Nb3C2 (Pnma)

This crystal was derived from Cr3C2 (Pnma) by replacing Cr by Nb.

Method
The DFT code relaxed the cell in PBE, with the DFT code's soft PAW datasets, plane waves to 420 eV, Gaussian smearing of 0.1 eV. A copy was also relaxed with the machine-learned potential MACE-MPA-0.

Computing times, on virtual CPUs of a shared Intel Xeon (Granite Rapids) server
Method | k-points | One run
PBE | 5×11×3 | 2.9 min on 1 CPU
r2SCAN | 5×11×3 | 1.9 min on 1 CPU
MACE-MPA-0 | n/a | under 1 s on 1 CPU
One run is the wall time to compute the 20-atom cell from scratch, at fixed geometry with those k-points, plus any analysis of its bands, orbitals and charges, which differs between methods.

The density of states is a broadened average over interpolated bands, and can be 20% or more from the value at the Fermi level itself. The formation energy's elemental references include diamond-cubic C.

Structure
The crystal is orthorhombic (Pnma). Its primitive cell in fractional coordinates:
a, b, c = 6.13, 3.205, 12.715 Å; α, β, γ = 90°, 90°, 90°
C 0.6161 0.75 0.7088
C 0.3839 0.25 0.2912
C 0.1161 0.75 0.7912
C 0.8839 0.25 0.2088
C 0.745 0.25 0.9552
C 0.255 0.75 0.0448
C 0.245 0.25 0.5448
C 0.755 0.75 0.4552
Nb 0.0096 0.75 0.6048
Nb 0.9904 0.25 0.3952
Nb 0.5096 0.75 0.8952
Nb 0.4904 0.25 0.1048
Nb 0.8273 0.25 0.7785
Nb 0.1727 0.75 0.2215
Nb 0.3273 0.25 0.7215
Nb 0.6727 0.75 0.2785
Nb 0.135 0.25 0.9382
Nb 0.865 0.75 0.0618
Nb 0.635 0.25 0.5618
Nb 0.365 0.75 0.4382

Stability
At 0 K, MACE-MPA-0 finds no imaginary vibration in a supercell of 40 atoms.

Properties
Method | Formation energy (eV/atom) | Volume per atom (Å³) | Bulk modulus (GPa) | Density of states within 0.4 eV of E_F (states/eV per atom)
PBE | −0.357 | 12.49 | n/a | 0.50
MACE-MPA-0 | −0.361 | 12.53 | 249 | n/a

It has no band gap in PBE, and the states at the Fermi level are mainly Nb d.